Computed properties of Pd2Co3NiO6 (C2/m)

The starting structure is that of PdCoO2 (R-3m), with 1/3 of the Pd replaced by Ni in one ordered arrangement.

How was it computed?
PBE: plane-wave DFT (Quantum ESPRESSO), gave the structure
PET-OMat-S: machine-learned potential, relaxed for itself

Computing times, on virtual CPUs of a shared server
Method | k-points | One run
PBE (Quantum ESPRESSO) | 11×6×11 | 4.3 min on 16 CPUs
PET-OMat-S | n/a | under 1 s on 1 CPU
One run is the wall time to compute the 12-atom cell from scratch, at fixed geometry with those k-points, plus any analysis of its bands, orbitals and charges, which differs between methods.

The density of states is a broadened average over interpolated bands, and can be 20% or more from the value at the Fermi level itself. The properties listed below are for a state with no moment on Co or Ni.

Where are the atoms?
The crystal is monoclinic, C2/m (No. 12), with a = 14.770 Å, b = 2.848 Å, c = 6.082 Å, β = 105.6°. Its sites are O 4i (0.2951, 0, 0.663), 4i (0.0344, 0, 0.321), 4i (0.3722, 0, 0.344); Co 4i (0.1656, 0, 0.495), 2d (0, 1/2, 1/2); Ni 2a (0, 0, 0); Pd 4i (0.3357, 0, 0.003).

What does the calculation predict?
Formation energy (eV/atom): PBE gives −0.839
Volume per atom (Å³): PBE gives 10.27, PET-OMat-S gives 10.40
Bulk modulus (GPa): PET-OMat-S gives 169
Density of states within 0.4 eV of E_F (states/eV per atom): PBE gives 0.42

It has no band gap in PBE, and the states at the Fermi level are mainly Ni d, Pd d and Co d.

What is known of its stability?
At 0 K, PET-OMat-S finds no imaginary vibration in a supercell of 24 atoms.